Monoclinic BaAs2F8 from first principles

The starting structure is a calculated one from the Alexandria database (agm003524661).

How was it computed?
r2SCAN+D3(BJ): meta-GGA DFT (VASP), gave the structure
HSE06+D3: hybrid DFT (VASP), relaxed for itself
rev-vdW-DF2: plane-wave DFT (Quantum ESPRESSO), relaxed for itself

Computing times, on virtual CPUs of a shared Intel Xeon server
Method | k-points | One run
r2SCAN+D3(BJ) (VASP) | 6×6×4 | not given
r2SCAN+D3(BJ) (GPAW) | 6×6×4 | 5.1 min on 8 CPUs
rev-vdW-DF2 (Quantum ESPRESSO) | 6×6×4 | not given
r2SCAN+rVV10 (VASP) | 6×6×4 | not given
HSE06+D3 (VASP) | 4×4×3 | not given
MN15 (VASP) | 3×3×2 | not given
One run is the wall time to compute the 11-atom cell from scratch, at fixed geometry with those k-points, plus any analysis of its bands, orbitals and charges, which differs between methods. Semilocal runs correct the energies, forces and stresses of HSE06+D3 (VASP) for a coarse k-mesh, and a single run's time leaves them out.

A machine-learned potential finds that this structure, once disturbed, distorts and gains at least 17 meV per atom. HSE06+D3 (VASP): In tests on layered crystals, this functional mostly had a layer's own lattice within 1%, but put the layers 2 to 3% too far apart. The HSE06+D3 k-mesh is coarse, which can put its gap about 0.05 eV off.

Where are the atoms?
The crystal is monoclinic (C2/m). Its primitive cell in fractional coordinates:
a, b, c = 5.324, 5.324, 6.86 Å; α, β, γ = 96.31°, 96.31°, 56.59°
F 0.138 0.138 0.4122
F 0.862 0.862 0.5878
F 0.5058 0.5058 0.7976
F 0.4942 0.4942 0.2024
F 0.9811 0.4763 0.8103
F 0.0189 0.5237 0.1897
F 0.5237 0.0189 0.1897
F 0.4763 0.9811 0.8103
As 0.3352 0.3352 0.3587
As 0.6648 0.6648 0.6413
Ba 0 0 0

What is known of its stability?
At 0 K, the machine-learned potential PET-MAD-S 1.6+D3(BJ) finds almost no stiffness against one strain.

What does the calculation predict?
Property | r2SCAN+D3(BJ) | HSE06+D3 | rev-vdW-DF2
Band gap (eV) | 5.05 | 6.19 | 4.56
Formation energy (eV/atom) | −2.782 | n/a | −2.608
Volume per atom (Å³) | 14.64 | 15.52 | 15.20
Harmonic-mean electron mass (m_e) | 1.590 | n/a | n/a
Harmonic-mean hole mass (m_e) | 2.97 | n/a | n/a

In r2SCAN+D3(BJ) the gap is direct; the valence edge is mainly F p and As s; the conduction edge is mainly As p and F p. TASK in the program GPAW has no result, as it didn't converge within the allowed steps.